Relaxed structures: KBi2

In KBi2, one K atom in 8 was replaced by Y or Cs. All runs used one cell of 24 atoms, in which the atoms and the lattice relaxed.

KBi2 (Fd-3m), relaxed in PBEsol (GPAW):
{"group": "Fd-3m", "origin": 2, "cell": {"a": 9.392}, "sites": [["Bi", "16d", 0, 0, 0.5], ["K", "8a", 0.125, 0.125, 0.125]]}

Y substituting for K in KBi2 (Fd-3m), 1 in 8, relaxed in PBEsol (GPAW):
{"group": "P-43m", "cell": {"a": 9.366}, "sites": [["Bi", "4e", 0.3754, 0.3754, 0.6246], ["Bi", "12i", 0.1211, 0.1211, 0.6335], ["K", "3c", 0, 0.5, 0.5], ["K", "4e", 0.2535, 0.2535, 0.2535], ["Y", "1a", 0, 0, 0]]}

Cs substituting for K in KBi2 (Fd-3m), 1 in 8, relaxed in PBEsol (GPAW):
{"group": "P-43m", "cell": {"a": 9.419}, "sites": [["Bi", "4e", 0.3751, 0.3751, 0.6249], ["Bi", "12i", 0.1263, 0.1263, 0.6223], ["Cs", "1a", 0, 0, 0], ["K", "3c", 0, 0.5, 0.5], ["K", "4e", 0.2496, 0.2496, 0.2496]]}
